Relaxed structures: CaMgYZn

Films of CaMgYZn with (110) faces were cut to different thicknesses. Each has the bulk's composition, and bare surfaces. The in-plane lattice was held at the bulk's, and all atoms relaxed.

CaMgYZn (P4mm), relaxed in PBEsol:
{"group": "P4mm", "cell": {"a": 3.584, "c": 7.936}, "sites": [["Ca", "1a", 0, 0, 0.005], ["Mg", "1b", 0.5, 0.5, 0.7164], ["Y", "1a", 0, 0, 0.4437], ["Zn", "1b", 0.5, 0.5, 0.2394]]}

The (110) surface of CaMgYZn (P4mm), 5.0 Å film, relaxed in r2SCAN:
8
Lattice="8.0524 0 0 0 5.1208 0 0 0 15.5188" pbc="T T F"
Ca 8.03 2.56 6.299
Y 4.455 2.56 6.549
Zn 6.176 0 6.683
Mg 2.238 0 6.782
Mg 2.238 2.56 8.737
Zn 6.176 2.56 8.836
Y 4.455 0 8.97
Ca 8.03 0 9.22

The (110) surface of CaMgYZn (P4mm), 5.0 Å film, relaxed in PBEsol:
8
Lattice="7.9358 0 0 0 5.0685 0 0 0 15.5188" pbc="T T F"
Ca 7.918 2.534 6.324
Y 4.385 2.534 6.57
Zn 6.082 0 6.694
Mg 2.211 0 6.752
Mg 2.211 2.534 8.767
Zn 6.082 2.534 8.825
Y 4.385 0 8.949
Ca 7.918 0 9.195

The (110) surface of CaMgYZn (P4mm), 7.6 Å film, relaxed in r2SCAN:
12
Lattice="8.0524 0 0 0 5.1208 0 0 0 18.0376" pbc="T T F"
Ca 8.021 2.56 6.266
Zn 6.083 0 6.539
Y 4.476 2.56 6.625
Mg 2.302 0 6.718
Y 4.53 0 9.019
Ca 7.956 0 9.019
Mg 2.172 2.56 9.019
Zn 6.277 2.56 9.019
Mg 2.302 0 11.319
Y 4.476 2.56 11.412
Zn 6.083 0 11.498
Ca 8.021 2.56 11.771

The (110) surface of CaMgYZn (P4mm), 7.6 Å film, relaxed in PBEsol:
12
Lattice="7.9358 0 0 0 5.0685 0 0 0 18.0376" pbc="T T F"
Ca 7.906 2.534 6.29
Zn 5.989 0 6.579
Mg 2.281 0 6.68
Y 4.414 2.534 6.654
Y 4.428 0 9.019
Ca 7.855 0 9.019
Mg 2.134 2.534 9.019
Zn 6.193 2.534 9.019
Mg 2.281 0 11.358
Y 4.414 2.534 11.384
Zn 5.989 0 11.458
Ca 7.906 2.534 11.747

The (110) surface of CaMgYZn (P4mm), 10.1 Å film, relaxed in r2SCAN:
16
Lattice="8.0524 0 0 0 5.1208 0 0 0 20.5564" pbc="T T F"
Ca 8.029 2.56 6.239
Zn 6.036 0 6.58
Y 4.448 2.56 6.574
Mg 2.347 0 6.703
Mg 2.205 2.56 8.942
Zn 6.243 2.56 8.866
Ca 7.989 0 8.982
Y 4.5 0 9.079
Y 4.5 2.56 11.477
Mg 2.205 0 11.614
Ca 7.989 2.56 11.574
Zn 6.243 0 11.69
Mg 2.347 2.56 13.854
Y 4.448 0 13.982
Zn 6.036 2.56 13.976
Ca 8.029 0 14.318

The (110) surface of CaMgYZn (P4mm), 10.1 Å film, relaxed in PBEsol:
16
Lattice="7.9358 0 0 0 5.0685 0 0 0 20.5564" pbc="T T F"
Ca 7.908 2.534 6.281
Zn 5.954 0 6.62
Y 4.384 2.534 6.613
Mg 2.313 0 6.694
Zn 6.14 2.534 8.904
Ca 7.887 0 8.988
Mg 2.182 2.534 8.963
Y 4.426 0 9.08
Y 4.426 2.534 11.476
Mg 2.182 0 11.593
Ca 7.887 2.534 11.568
Zn 6.14 0 11.652
Y 4.384 0 13.943
Mg 2.313 2.534 13.862
Zn 5.954 2.534 13.936
Ca 7.908 0 14.275

The (110) surface of CaMgYZn (P4mm), 12.6 Å film, relaxed in r2SCAN:
20
Lattice="8.0524 0 0 0 5.1208 0 0 0 23.0751" pbc="T T F"
Ca 8.026 2.56 6.234
Zn 6.043 0 6.548
Y 4.457 2.56 6.545
Mg 2.338 0 6.676
Mg 2.231 2.56 8.934
Zn 6.204 2.56 8.913
Ca 7.98 0 8.951
Y 4.486 0 9.052
Mg 2.245 0 11.538
Zn 6.184 0 11.538
Y 4.523 2.56 11.538
Ca 8.015 2.56 11.538
Y 4.486 0 14.024
Ca 7.98 0 14.124
Mg 2.231 2.56 14.141
Zn 6.204 2.56 14.162
Mg 2.338 0 16.399
Zn 6.043 0 16.527
Y 4.457 2.56 16.53
Ca 8.026 2.56 16.841

The (110) surface of CaMgYZn (P4mm), 12.6 Å film, relaxed in PBEsol:
20
Lattice="7.9358 0 0 0 5.0685 0 0 0 23.0751" pbc="T T F"
Ca 7.904 2.534 6.289
Zn 5.958 0 6.604
Y 4.392 2.534 6.595
Mg 2.303 0 6.681
Zn 6.107 2.534 8.947
Ca 7.875 0 8.978
Mg 2.206 2.534 8.974
Y 4.411 0 9.065
Mg 2.235 0 11.538
Zn 6.076 0 11.538
Y 4.455 2.534 11.538
Ca 7.907 2.534 11.538
Y 4.411 0 14.01
Ca 7.875 0 14.097
Mg 2.206 2.534 14.102
Zn 6.107 2.534 14.128
Mg 2.303 0 16.394
Zn 5.958 0 16.471
Y 4.392 2.534 16.48
Ca 7.904 2.534 16.787
